Relaxed structures: CsRbTeSe

In CsRbTeSe, every Rb atom was replaced by Li, Na or K. Each began in the structure of CsRbTeSe, and the atoms and the lattice relaxed within its symmetry.

CsRbTeSe (P3m1), relaxed in PBEsol (Quantum ESPRESSO):
{"group": "P3m1", "cell": {"a": 5.716, "c": 6.076}, "sites": [["Cs", "1b", "1/3", "2/3", 0.0068], ["Rb", "1c", "2/3", "1/3", 0.4553], ["Se", "1a", 0, 0, 0.2614], ["Te", "1a", 0, 0, 0.6945]]}

CsRbTeSe (P3m1), relaxed in vdW-DF-cx (VASP):
{"group": "P3m1", "cell": {"a": 5.723, "c": 6.192}, "sites": [["Cs", "1b", "1/3", "2/3", 0.007], ["Rb", "1c", "2/3", "1/3", 0.4537], ["Se", "1a", 0, 0, 0.2656], ["Te", "1a", 0, 0, 0.6917]]}

CsRbTeSe (P3m1), relaxed in rSCAN (GPAW):
{"group": "P3m1", "cell": {"a": 5.76, "c": 6.478}, "sites": [["Cs", "1b", "1/3", "2/3", 0.0038], ["Rb", "1c", "2/3", "1/3", 0.4554], ["Se", "1a", 0, 0, 0.2783], ["Te", "1a", 0, 0, 0.6805]]}

CsRbTeSe (P3m1), relaxed in MS1 (VASP):
{"group": "P3m1", "cell": {"a": 5.817, "c": 6.611}, "sites": [["Cs", "1b", "1/3", "2/3", 0.9999], ["Rb", "1c", "2/3", "1/3", 0.4585], ["Se", "1a", 0, 0, 0.282], ["Te", "1a", 0, 0, 0.6775]]}

CsRbTeSe (P3m1), relaxed in sX-LDA (VASP):
{"group": "P3m1", "cell": {"a": 5.626, "c": 6.127}, "sites": [["Cs", "1b", "1/3", "2/3", 0.0069], ["Rb", "1c", "2/3", "1/3", 0.4528], ["Se", "1a", 0, 0, 0.2696], ["Te", "1a", 0, 0, 0.6887]]}

CsLiTeSe (P3m1), unstable to distortion according to a learned potential, relaxed in PBEsol (Quantum ESPRESSO):
{"group": "P3m1", "cell": {"a": 4.742, "c": 7.185}, "sites": [["Cs", "1b", "1/3", "2/3", 0.9963], ["Li", "1c", "2/3", "1/3", 0.4776], ["Se", "1a", 0, 0, 0.2933], ["Te", "1a", 0, 0, 0.6508]]}

CsLiTeSe (P3m1), unstable to distortion according to a learned potential, relaxed in r2SCAN (VASP):
{"group": "P3m1", "cell": {"a": 4.813, "c": 7.34}, "sites": [["Cs", "1b", "1/3", "2/3", 0.9962], ["Li", "1c", "2/3", "1/3", 0.4797], ["Se", "1a", 0, 0, 0.2964], ["Te", "1a", 0, 0, 0.6458]]}

CsLiTeSe (P3m1), unstable to distortion according to a learned potential, relaxed in rSCAN (GPAW):
{"group": "P3m1", "cell": {"a": 4.836, "c": 7.307}, "sites": [["Cs", "1b", "1/3", "2/3", 0.9965], ["Li", "1c", "2/3", "1/3", 0.479], ["Se", "1a", 0, 0, 0.296], ["Te", "1a", 0, 0, 0.6465]]}

CsLiTeSe (P3m1), unstable to distortion according to a learned potential, relaxed in MS1 (VASP):
{"group": "P3m1", "cell": {"a": 4.909, "c": 7.346}, "sites": [["Cs", "1b", "1/3", "2/3", 0.9949], ["Li", "1c", "2/3", "1/3", 0.5056], ["Se", "1a", 0, 0, 0.2842], ["Te", "1a", 0, 0, 0.6333]]}

CsLiTeSe (P3m1), unstable to distortion according to a learned potential, relaxed in sX-LDA (VASP):
{"group": "P3m1", "cell": {"a": 4.654, "c": 7.156}, "sites": [["Cs", "1b", "1/3", "2/3", 0.997], ["Li", "1c", "2/3", "1/3", 0.4717], ["Se", "1a", 0, 0, 0.2985], ["Te", "1a", 0, 0, 0.6508]]}

CsNaTeSe (P3m1), unstable to distortion according to a learned potential, relaxed in PBEsol (Quantum ESPRESSO):
{"group": "P3m1", "cell": {"a": 5.114, "c": 6.866}, "sites": [["Cs", "1b", "1/3", "2/3", 0.9986], ["Na", "1c", "2/3", "1/3", 0.4705], ["Se", "1a", 0, 0, 0.2854], ["Te", "1a", 0, 0, 0.6634]]}

CsNaTeSe (P3m1), unstable to distortion according to a learned potential, relaxed in r2SCAN (VASP):
{"group": "P3m1", "cell": {"a": 5.13, "c": 7.112}, "sites": [["Cs", "1b", "1/3", "2/3", 0.998], ["Na", "1c", "2/3", "1/3", 0.4692], ["Se", "1a", 0, 0, 0.2933], ["Te", "1a", 0, 0, 0.6575]]}

CsNaTeSe (P3m1), unstable to distortion according to a learned potential, relaxed in rSCAN (GPAW):
{"group": "P3m1", "cell": {"a": 5.143, "c": 7.081}, "sites": [["Cs", "1b", "1/3", "2/3", 0.998], ["Na", "1c", "2/3", "1/3", 0.4699], ["Se", "1a", 0, 0, 0.2926], ["Te", "1a", 0, 0, 0.6576]]}

CsNaTeSe (P3m1), unstable to distortion according to a learned potential, relaxed in MS1 (VASP):
{"group": "P3m1", "cell": {"a": 5.208, "c": 7.113}, "sites": [["Cs", "1b", "1/3", "2/3", 0.9975], ["Na", "1c", "2/3", "1/3", 0.4751], ["Se", "1a", 0, 0, 0.2906], ["Te", "1a", 0, 0, 0.6548]]}

CsNaTeSe (P3m1), unstable to distortion according to a learned potential, relaxed in sX-LDA (VASP):
{"group": "P3m1", "cell": {"a": 5.019, "c": 6.847}, "sites": [["Cs", "1b", "1/3", "2/3", 0.9986], ["Na", "1c", "2/3", "1/3", 0.4679], ["Se", "1a", 0, 0, 0.2898], ["Te", "1a", 0, 0, 0.6617]]}

CsKTeSe (P3m1), relaxed in PBEsol (Quantum ESPRESSO) (doubtful: two programs disagree under PBEsol):
{"group": "P3m1", "cell": {"a": 5.546, "c": 6.267}, "sites": [["Cs", "1b", "1/3", "2/3", 0.0044], ["K", "1c", "2/3", "1/3", 0.4605], ["Se", "1a", 0, 0, 0.2679], ["Te", "1a", 0, 0, 0.6851]]}

CsKTeSe (P3m1), relaxed in vdW-DF-cx (VASP):
{"group": "P3m1", "cell": {"a": 5.556, "c": 6.413}, "sites": [["Cs", "1b", "1/3", "2/3", 0.0041], ["K", "1c", "2/3", "1/3", 0.459], ["Se", "1a", 0, 0, 0.2728], ["Te", "1a", 0, 0, 0.6821]]}

CsKTeSe (P3m1), relaxed in rSCAN (GPAW):
{"group": "P3m1", "cell": {"a": 5.561, "c": 6.661}, "sites": [["Cs", "1b", "1/3", "2/3", 0.0016], ["K", "1c", "2/3", "1/3", 0.4604], ["Se", "1a", 0, 0, 0.2831], ["Te", "1a", 0, 0, 0.6729]]}

CsKTeSe (P3m1), relaxed in MS1 (VASP):
{"group": "P3m1", "cell": {"a": 5.628, "c": 6.777}, "sites": [["Cs", "1b", "1/3", "2/3", 0.9992], ["K", "1c", "2/3", "1/3", 0.4628], ["Se", "1a", 0, 0, 0.2857], ["Te", "1a", 0, 0, 0.6704]]}

CsKTeSe (P3m1), relaxed in sX-LDA (VASP):
{"group": "P3m1", "cell": {"a": 5.453, "c": 6.316}, "sites": [["Cs", "1b", "1/3", "2/3", 0.0041], ["K", "1c", "2/3", "1/3", 0.4584], ["Se", "1a", 0, 0, 0.2752], ["Te", "1a", 0, 0, 0.6803]]}

CsKTeSe (P3m1), held on the lattice of CsRbTeSe, relaxed in HSE06 (VASP):
{"group": "P3m1", "cell": {"a": 5.764, "c": 6.541}, "sites": [["Cs", "1b", "1/3", "2/3", 0.0005], ["K", "1c", "2/3", "1/3", 0.4657], ["Se", "1a", 0, 0, 0.2779], ["Te", "1a", 0, 0, 0.6739]]}

CsKTeSe (P3m1), held on the lattice of CsRbTeSe, relaxed in PBEsol (Quantum ESPRESSO):
{"group": "P3m1", "cell": {"a": 5.715, "c": 6.077}, "sites": [["Cs", "1b", "1/3", "2/3", 0.0067], ["K", "1c", "2/3", "1/3", 0.4635], ["Se", "1a", 0, 0, 0.2576], ["Te", "1a", 0, 0, 0.6902]]}

CsKTeSe (P3m1), held on the lattice of CsRbTeSe, relaxed in r2SCAN (VASP):
{"group": "P3m1", "cell": {"a": 5.764, "c": 6.484}, "sites": [["Cs", "1b", "1/3", "2/3", 0.0036], ["K", "1c", "2/3", "1/3", 0.4634], ["Se", "1a", 0, 0, 0.2744], ["Te", "1a", 0, 0, 0.6767]]}

CsKTeSe (P3m1), held on the lattice of CsRbTeSe, relaxed in rSCAN (GPAW):
{"group": "P3m1", "cell": {"a": 5.76, "c": 6.481}, "sites": [["Cs", "1b", "1/3", "2/3", 0.0034], ["K", "1c", "2/3", "1/3", 0.4637], ["Se", "1a", 0, 0, 0.2747], ["Te", "1a", 0, 0, 0.6762]]}

CsKTeSe (P3m1), held on the lattice of CsRbTeSe, relaxed in MS1 (VASP):
{"group": "P3m1", "cell": {"a": 5.817, "c": 6.611}, "sites": [["Cs", "1b", "1/3", "2/3", 0.0004], ["K", "1c", "2/3", "1/3", 0.4662], ["Se", "1a", 0, 0, 0.2783], ["Te", "1a", 0, 0, 0.6731]]}

CsKTeSe (P3m1), held on the lattice of CsRbTeSe, relaxed in sX-LDA (VASP):
{"group": "P3m1", "cell": {"a": 5.627, "c": 6.128}, "sites": [["Cs", "1b", "1/3", "2/3", 0.006], ["K", "1c", "2/3", "1/3", 0.4613], ["Se", "1a", 0, 0, 0.2661], ["Te", "1a", 0, 0, 0.6847]]}
